Relaxed structures: FeNb2S6

One point defect at a time was put into a sheet of FeNb2S6: S vacancy (site 1 of 3); S vacancy (site 2 of 3); Fe-on-Nb antisite. The perfect cell has 27 atoms. Its lattice was held, and the atoms relaxed.

A sheet of FeNb2S6, spin-polarized, relaxed in PBEsol:
27
Lattice="-1.7529 9.5126 0 -7.7077 -6.3381 0 0 0 16.6012" pbc="T T F"
S -7.015 -2.932 6.507
S -7.6 0.239 6.507
S -8.184 3.41 6.507
S -4.142 -2.402 7.034
S -1.756 -0.324 6.984
S -4.726 0.768 7.034
S -2.341 2.847 6.984
S -5.31 3.939 7.034
S -2.925 6.018 6.984
Nb -5.495 -4.291 7.899
Nb -6.079 -1.12 7.899
Nb -6.663 2.051 7.899
Fe 0 0 8.301
Fe -0.584 3.171 8.301
Fe -1.169 6.342 8.301
Nb -2.797 1.124 8.702
Nb -3.381 4.295 8.702
Nb -3.966 7.466 8.702
S -6.536 -2.844 9.618
S -4.15 -0.765 9.567
S -7.12 0.327 9.618
S -4.734 2.406 9.567
S -7.704 3.498 9.618
S -5.319 5.577 9.567
S -1.277 -0.235 10.094
S -1.861 2.936 10.094
S -2.445 6.106 10.094

A neutral S vacancy (site 1 of 3) in a sheet of FeNb2S6, 27-atom cell, spin-polarized, relaxed in PBEsol:
26
Lattice="-1.7529 9.5126 0 -7.7077 -6.3381 0 0 0 16.6012" pbc="T T F"
S -7.035 -2.984 6.544
S -7.647 0.279 6.525
S -8.183 3.468 6.527
S -4.126 -2.325 6.926
S -4.726 0.745 6.988
S -2.288 2.707 7.007
S -5.248 3.927 7.014
S -2.955 6.077 6.991
Nb -5.37 -4.232 7.864
Nb -6.142 -1.124 7.861
Nb -6.622 2.039 7.89
Fe -0.489 2.657 8.304
Fe -1.286 6.693 8.304
Fe -7.612 -5.932 8.352
Nb -3.341 4.263 8.708
Nb -4.11 7.265 8.745
Nb -2.957 1.187 8.758
S -4.195 -0.799 9.53
S -6.55 -2.863 9.562
S -7.169 0.355 9.579
S -7.624 3.568 9.617
S -4.744 2.449 9.708
S -5.296 5.493 9.735
S -1.321 -0.296 9.823
S -1.822 2.886 10.067
S -2.437 6.069 10.081

A neutral S vacancy (site 1 of 3) in a sheet of FeNb2S6, 27-atom cell, spin-polarized, relaxed in r2SCAN (doubtful):
26
Lattice="-1.7983 9.759 0 -7.785 -6.4797 0 0 0 16.6012" pbc="T T F"
S -7.085 -2.994 6.529
S -7.681 0.281 6.497
S -8.232 3.549 6.462
S -4.175 -2.405 6.928
S -4.773 0.779 6.972
S -2.376 2.799 7.016
S -5.339 4.034 7.024
S -3.035 6.245 7.002
Nb -6.168 -1.133 7.85
Nb -5.437 -4.36 7.866
Nb -6.695 2.113 7.882
Fe -7.656 -6.067 8.315
Fe -0.564 2.931 8.31
Fe -1.255 6.645 8.299
Nb -3.429 4.385 8.723
Nb -3.047 1.253 8.786
Nb -4.207 7.452 8.761
S -4.248 -0.804 9.544
S -6.591 -2.919 9.564
S -7.202 0.373 9.576
S -7.652 3.647 9.631
S -4.817 2.514 9.741
S -5.391 5.673 9.75
S -1.39 -0.294 9.769
S -1.918 3.025 10.106
S -2.508 6.215 10.105

A neutral S vacancy (site 2 of 3) in a sheet of FeNb2S6, 27-atom cell, spin-polarized, relaxed in PBEsol:
26
Lattice="-1.7529 9.5126 0 -7.7077 -6.3381 0 0 0 16.6012" pbc="T T F"
S -8.078 3.436 6.387
S -7.055 -2.918 6.594
S -7.634 0.224 6.593
S -4.165 -2.409 7.037
S -1.834 -0.331 6.99
S -4.753 0.78 7.038
S -2.328 2.894 7.013
S -2.899 5.99 7.013
S -5.302 3.948 7.09
Nb -5.513 -4.29 7.911
Nb -6.683 2.057 7.911
Nb -6.072 -1.112 7.957
Fe -7.696 -6.327 8.096
Fe -0.556 2.779 8.341
Fe -1.284 6.729 8.34
Nb -2.856 1.164 8.657
Nb -4.008 7.42 8.656
Nb -3.373 4.303 8.779
S -6.581 -2.857 9.632
S -7.17 0.338 9.632
S -4.763 2.422 9.592
S -7.871 3.475 9.616
S -5.341 5.565 9.592
S -3.949 -0.721 9.744
S -1.87 2.821 10.117
S -2.497 6.224 10.116

A neutral Fe-on-Nb antisite in a sheet of FeNb2S6, 27-atom cell, spin-polarized, relaxed in PBEsol:
27
Lattice="-1.7529 9.5126 0 -7.7077 -6.3381 0 0 0 16.6012" pbc="T T F"
S -6.935 -2.917 6.491
S -7.606 0.263 6.544
S -8.181 3.385 6.544
S -1.749 -0.45 7.046
S -4.713 0.748 7.024
S -2.321 2.851 6.951
S -5.306 3.963 7.024
S -2.963 6.139 7.046
S -4.078 -2.391 7.182
Nb -5.486 -4.294 7.929
Nb -6.072 -1.114 7.929
Nb -6.634 2.056 7.899
Fe -8.272 -3.164 8.272
Fe -1.271 6.725 8.302
Fe -1.712 9.118 8.302
Fe -4.048 7.45 8.634
Nb -2.781 1.11 8.681
Nb -3.371 4.313 8.681
S -6.553 -2.847 9.637
S -4.075 -0.837 9.575
S -7.145 0.35 9.619
S -4.693 2.414 9.555
S -7.72 3.468 9.619
S -5.274 5.671 9.575
S -1.354 -0.419 9.993
S -2.583 6.251 9.993
S -1.844 2.939 10.068
